Computed properties of Li2PbSnTe4 (I-4)

Li2PbSnTe4 was derived from Cu2PbSnTe4 (I-4; itself made from LiGaTe2 by substitution) by replacing Cu by Li.

PBEsol: plane-wave DFT (VASP), gave the structure
PET-OMAD-S: machine-learned potential, relaxed for itself
MS2: meta-GGA DFT (VASP), at the PBEsol geometry

Computing times, on virtual CPUs of a shared server
Method | k-points | One run
PBEsol (VASP) | 8×8×8 | 3.3 min on 4 CPUs
MS2 (VASP) | 8×8×8 | 6.9 min on 8 CPUs
PET-OMAD-S | n/a | under 1 s on 1 CPU
One run is the wall time to compute the 8-atom cell from scratch, at fixed geometry with those k-points, plus any analysis of its bands, orbitals and charges, which differs between methods.

Spin-orbit coupling is left out of the properties listed below, though the crystal holds Pb and Te.

The crystal is tetragonal (I-4). Its primitive cell in fractional coordinates:
a, b, c = 8.099, 8.099, 8.099 Å; α, β, γ = 132.43°, 132.43°, 69.55°
Li 0.5 0.5 0
Li 0.25 0.75 0.5
Sn 0 0 0
Te 0.6114 0.6623 0.5065
Te 0.3377 0.8442 0.9491
Te 0.8951 0.3886 0.0509
Te 0.1558 0.1049 0.4935
Pb 0.75 0.25 0.5

Li has 4 Te at 2.73 to 2.82 Å; Sn has 4 Te at 2.77 Å.

Band gap (eV): PBEsol gives 0.25, MS2 gives 0.45
Formation energy (eV/atom): PBEsol gives −0.412, PET-OMAD-S gives −0.419
Volume per atom (Å³): PBEsol gives 35.49, PET-OMAD-S gives 35.33
Highest TO phonon at Γ (cm⁻¹): PET-OMAD-S gives 335

At 0 K, local-orbital PBEsol in the program CP2K finds it unstable against strain.